Orthorhombic Ta2WMo from first principles

Ta2WMo was derived from Nb2WMo (Cmm2; itself made from Mo by substitution) by replacing Nb by Ta.

How was it computed?
VASP relaxed the cell in PBE, with PBE PAW potentials (Mo_sv, Ta_pv, W_sv), a 450 eV cutoff, Gaussian smearing of 0.1 eV. A copy was also relaxed with the machine-learned potential PET-MAD-S 1.6.

Computing times, on virtual CPUs of a shared server
Method | k-points | One run
PBE (VASP) | 14×14×4 | not given
rSCAN (Quantum ESPRESSO) | 14×14×4 | 8.2 min on 12 CPUs
PET-MAD-S 1.6 | n/a | under 1 s on 1 CPU
One run is the wall time to compute the 4-atom cell from scratch, at fixed geometry with those k-points, plus any analysis of its bands, orbitals and charges, which differs between methods.

The density of states is a broadened average over interpolated bands, and can be 20% or more from the value at the Fermi level itself. The Fermi velocity is from interpolated bands, which at times puts it 10 to 20% too low.

Where are the atoms?
The crystal is orthorhombic (Cmm2). Its primitive cell in POSCAR format:
Ta2WMo
1.0
1.6122 2.3233 0
1.6122 -2.3233 0
0 0 -9.0828
Ta Mo W
2 1 1
Direct
0 0 0.5061
0.5 0.5 0.2426
0 0 0.9947
0.5 0.5 0.7566

What does the calculation predict?
Property | PBE | PET-MAD-S 1.6
Formation energy (eV/atom) | −0.056 | −0.040
Volume per atom (Å³) | 17.01 | 16.86
Bulk modulus (GPa) | 236 | 171
Density of states at E_F (states/eV per atom) | 0.70 | n/a
Shear modulus (GPa) | 92 | 75
Debye temperature from elasticity (K) | 314 | 282
Highest phonon at Γ (cm⁻¹) | 218 | 196
Mean Fermi velocity (10⁵ m/s) | 5.8 | n/a

It has no band gap in PBE.

What is known of its stability?
At 0 K, PBE finds no imaginary vibration at the zone centre.